Relaxed structures: PtNi3Si2

One point defect at a time was put into PtNi3Si2: Si vacancy (next to 8 Ni and 1 Pt); Ni vacancy (13-fold site). The perfect cell has 24 atoms. Its lattice was held, and the atoms relaxed.

PtNi3Si2 (P4mm), relaxed in PBEsol:
{"group": "P4mm", "cell": {"a": 3.469, "c": 5.94}, "sites": [["Ni", "1a", 0, 0, 0.9987], ["Ni", "2c", 0, 0.5, 0.6422], ["Pt", "1b", 0.5, 0.5, 0.2728], ["Si", "1a", 0, 0, 0.3831], ["Si", "1b", 0.5, 0.5, 0.8856]]}

A neutral Si vacancy (next to 8 Ni and 1 Pt) in PtNi3Si2 (P4mm), 24-atom cell, relaxed in r2SCAN:
{"group": "I4mm", "cell": {"a": 6.966, "c": 11.876}, "sites": [["Ni", "8c", 0.2402, 0.2402, 0.7512], ["Ni", "8d", 0, 0.2445, 0.4258], ["Ni", "8d", 0, 0.2499, 0.93], ["Pt", "2a", 0, 0, 0.1168], ["Pt", "2a", 0, 0, 0.6094], ["Pt", "4b", 0, 0.5, 0.116], ["Si", "2a", 0, 0, 0.8064], ["Si", "4b", 0, 0.5, 0.3098], ["Si", "8c", 0.2499, 0.2499, 0.5578]]}

A neutral Si vacancy (next to 8 Ni and 1 Pt) in PtNi3Si2 (P4mm), 24-atom cell, relaxed in PBEsol:
{"group": "I4mm", "cell": {"a": 6.938, "c": 11.88}, "sites": [["Ni", "8c", 0.2429, 0.2429, 0.7516], ["Ni", "8d", 0, 0.2442, 0.4255], ["Ni", "8d", 0, 0.2498, 0.93], ["Pt", "2a", 0, 0, 0.1191], ["Pt", "2a", 0, 0, 0.6097], ["Pt", "4b", 0, 0.5, 0.1153], ["Si", "2a", 0, 0, 0.8059], ["Si", "4b", 0, 0.5, 0.3091], ["Si", "8c", 0.2498, 0.2498, 0.058]]}

A neutral Ni vacancy (13-fold site) in PtNi3Si2 (P4mm), 24-atom cell, relaxed in r2SCAN:
{"group": "I4mm", "cell": {"a": 6.966, "c": 11.876}, "sites": [["Ni", "2a", 0, 0, 0.4998], ["Ni", "4b", 0, 0.5, 0.0006], ["Ni", "8d", 0, 0.2491, 0.6799], ["Ni", "8d", 0, 0.2505, 0.1779], ["Pt", "8c", 0.2491, 0.2491, 0.8627], ["Si", "2a", 0, 0, 0.3057], ["Si", "2a", 0, 0, 0.8144], ["Si", "4b", 0, 0.5, 0.309], ["Si", "8c", 0.2489, 0.2489, 0.5571]]}

A neutral Ni vacancy (13-fold site) in PtNi3Si2 (P4mm), 24-atom cell, relaxed in PBEsol:
{"group": "I4mm", "cell": {"a": 6.938, "c": 11.88}, "sites": [["Ni", "2a", 0, 0, 0.5003], ["Ni", "4b", 0, 0.5, 0.001], ["Ni", "8d", 0, 0.249, 0.68], ["Ni", "8d", 0, 0.2504, 0.1781], ["Pt", "8c", 0.2495, 0.2495, 0.8624], ["Si", "2a", 0, 0, 0.3062], ["Si", "2a", 0, 0, 0.8153], ["Si", "4b", 0, 0.5, 0.3092], ["Si", "8c", 0.2492, 0.2492, 0.5566]]}
